Relaxed structures: Y2Al3SnSi

Films of Y2Al3SnSi with (010) faces were cut to different thicknesses. Each has the bulk's composition, and bare surfaces. Indices refer to the conventional cell of the ordered crystal (Cm). The in-plane lattice was held at the bulk's, and all atoms relaxed.

The (010) surface of Y2Al3SnSi (Cm), 4.1 Å film, relaxed in PBEsol:
14
Lattice="6.7966 -0.0063 0 -1.7611 10.2429 0 0 0 15.0522" pbc="T T F"
Sn 3.361 6.041 5.796
Si 1.567 4.139 6.35
Al -0.411 8.541 6.41
Al 5.931 4.812 6.597
Y 2.839 9.094 6.697
Y 2.016 1.281 6.794
Al 5.72 1.918 6.973
Al 4.839 7.039 8.08
Y 1.135 6.402 8.258
Y 3.719 3.973 8.356
Al 5.051 9.933 8.455
Al 0.47 3.419 8.642
Si 0.687 9.26 8.702
Sn 4.241 0.92 9.256

The (010) surface of Y2Al3SnSi (Cm), 6.2 Å film, relaxed in PBEsol:
21
Lattice="6.7966 -0.0063 0 -1.7611 10.2429 0 0 0 17.1044" pbc="T T F"
Sn 3.477 6.047 6.105
Al 5.733 2.102 6.44
Si 1.456 4.101 6.449
Y 1.865 1.185 6.451
Y 3.129 9.099 6.562
Al -0.592 8.318 6.655
Al 5.93 4.959 6.889
Al 0.092 0.027 8.552
Sn 4.168 1.076 8.552
Al 0.495 3 8.552
Y 3.619 3.911 8.552
Y 1.279 6.418 8.552
Al 4.622 7.051 8.552
Si 0.878 9.255 8.552
Al 5.93 4.959 10.215
Al -0.592 8.318 10.449
Y 3.129 9.099 10.543
Y 1.865 1.185 10.654
Al 5.733 2.102 10.664
Si 1.456 4.101 10.655
Sn 3.477 6.047 10.999

The (010) surface of Y2Al3SnSi (Cm), 8.2 Å film, relaxed in PBEsol:
28
Lattice="6.7966 -0.0063 0 -1.7611 10.2429 0 0 0 19.1566" pbc="T T F"
Sn 3.399 6.037 6.029
Y 1.841 1.203 6.545
Al 5.698 2.039 6.467
Si 1.528 4.111 6.486
Al -0.481 8.433 6.465
Y 3.098 9.115 6.543
Al 5.926 4.86 6.642
Al 4.776 7.144 8.336
Y 1.107 6.372 8.443
Y 3.796 3.947 8.524
Si 0.806 9.232 8.544
Sn 4.194 1.058 8.583
Al 0.374 3.082 8.601
Al -1.693 10.144 8.627
Al -0.812 5.023 10.529
Si 1.686 4.11 10.613
Sn 3.313 6.179 10.574
Al -0.506 8.203 10.555
Y 2.915 9.069 10.632
Y 1.987 1.25 10.714
Al 5.657 2.023 10.821
Al 5.046 9.982 12.514
Y 3.979 3.994 12.613
Y 0.96 6.325 12.612
Al 0.399 3.312 12.692
Al 4.818 7.161 12.69
Si 0.648 9.233 12.671
Sn 4.279 0.915 13.128

The (010) surface of Y2Al3SnSi (Cm), 10.3 Å film, relaxed in PBEsol:
35
Lattice="6.7966 -0.0063 0 -1.7611 10.2429 0 0 0 21.2088" pbc="T T F"
Sn 3.417 6.041 6.069
Al 5.668 2.027 6.438
Y 1.829 1.196 6.487
Si 1.536 4.119 6.472
Al -0.407 8.383 6.456
Y 3.056 9.091 6.518
Al 5.948 4.922 6.659
Al 4.807 7.176 8.357
Sn 4.125 1.045 8.527
Al 0.364 3.116 8.536
Y 3.83 3.953 8.542
Y 1.103 6.35 8.517
Al -1.716 10.133 8.51
Si 0.796 9.207 8.571
Y 1.842 1.179 10.604
Al 5.676 2.071 10.604
Si 1.666 4.109 10.604
Al -0.811 5.016 10.604
Sn 3.369 6.172 10.604
Al -0.549 8.222 10.604
Y 3.059 9.098 10.604
Si 0.796 9.207 12.637
Sn 4.125 1.045 12.682
Al 0.364 3.116 12.673
Y 3.83 3.953 12.667
Y 1.103 6.35 12.692
Al -1.716 10.133 12.698
Al 4.807 7.176 12.852
Al 5.948 4.922 14.55
Y 1.829 1.196 14.722
Si 1.536 4.119 14.737
Y 3.056 9.091 14.69
Al 5.668 2.027 14.771
Al -0.407 8.383 14.753
Sn 3.417 6.041 15.139
